Relaxed structures: Mn2Zr2CGe2

One point defect at a time was put into Mn2Zr2CGe2: C vacancy; Mn vacancy. The perfect cell has 35 atoms. Its lattice was held, and the atoms relaxed.

Mn2Zr2CGe2 (I4/mmm), spin-polarized, relaxed in r2SCAN:
{"group": "I4/mmm", "cell": {"a": 3.947, "c": 14.007}, "sites": [["C", "2a", 0, 0, 0], ["Ge", "4e", 0, 0, 0.3657], ["Mn", "4c", 0, 0.5, 0], ["Zr", "4e", 0, 0, 0.1643]]}

A neutral C vacancy in Mn2Zr2CGe2 (I4/mmm), 35-atom cell, spin-polarized, relaxed in r2SCAN:
{"group": "I4/m", "cell": {"a": 8.826, "c": 14.007}, "sites": [["C", "8h", 0.1031, 0.6984, 0.5], ["Ge", "4e", 0, 0, 0.3672], ["Ge", "16i", 0.0994, 0.7029, 0.1338], ["Mn", "4c", 0, 0.5, 0], ["Mn", "8h", 0.0961, 0.1932, 0], ["Mn", "8h", 0.0997, 0.2004, 0.5], ["Zr", "4e", 0, 0, 0.1697], ["Zr", "16i", 0.0983, 0.7002, 0.3357]]}

A neutral C vacancy in Mn2Zr2CGe2 (I4/mmm), 35-atom cell, spin-polarized, relaxed in PBEsol:
{"group": "I4/m", "cell": {"a": 8.506, "c": 13.632}, "sites": [["C", "8h", 0.1034, 0.6987, 0.5], ["Ge", "4e", 0, 0, 0.3751], ["Ge", "16i", 0.0987, 0.7043, 0.1232], ["Mn", "4c", 0, 0.5, 0], ["Mn", "8h", 0.0982, 0.2005, 0.5], ["Mn", "8h", 0.0993, 0.1981, 0], ["Zr", "4e", 0, 0, 0.1695], ["Zr", "16i", 0.0976, 0.6999, 0.3303]]}

A neutral Mn vacancy in Mn2Zr2CGe2 (I4/mmm), 35-atom cell, spin-polarized, relaxed in r2SCAN:
{"group": "C2/m", "cell": {"a": 12.482, "b": 14.007, "c": 8.826, "beta": 135.0}, "sites": [["C", "2d", 0, 0.5, 0.5], ["C", "4i", 0.0988, 0, 0.2955], ["C", "4i", 0.2013, 0.5, 0.0988], ["Ge", "4h", 0, 0.1339, 0.5], ["Ge", "8j", 0.101, 0.365, 0.3009], ["Ge", "8j", 0.2009, 0.1343, 0.1011], ["Mn", "2b", 0, 0.5, 0], ["Mn", "4i", 0.0956, 0.5, 0.7964], ["Mn", "4i", 0.1019, 0, 0.8175], ["Mn", "4i", 0.1974, 0, 0.5986], ["Mn", "4i", 0.2094, 0.5, 0.6187], ["Zr", "4h", 0, 0.3356, 0.5], ["Zr", "8j", 0.0987, 0.162, 0.2968], ["Zr", "8j", 0.2011, 0.3363, 0.1005]]}

A neutral Mn vacancy in Mn2Zr2CGe2 (I4/mmm), 35-atom cell, spin-polarized, relaxed in PBEsol:
{"group": "C2/m", "cell": {"a": 12.029, "b": 13.632, "c": 8.506, "beta": 135.0}, "sites": [["C", "2d", 0, 0.5, 0.5], ["C", "4i", 0.0972, 0, 0.2899], ["C", "4i", 0.202, 0.5, 0.1021], ["Ge", "4h", 0, 0.1241, 0.5], ["Ge", "8j", 0.0989, 0.3743, 0.2977], ["Ge", "8j", 0.1961, 0.1222, 0.0985], ["Mn", "2b", 0, 0.5, 0], ["Mn", "4i", 0.0942, 0, 0.7943], ["Mn", "4i", 0.103, 0.5, 0.8012], ["Mn", "4i", 0.2009, 0, 0.6018], ["Mn", "4i", 0.2012, 0.5, 0.5958], ["Zr", "4h", 0, 0.3306, 0.5], ["Zr", "8j", 0.1009, 0.1677, 0.3018], ["Zr", "8j", 0.2014, 0.3305, 0.0994]]}
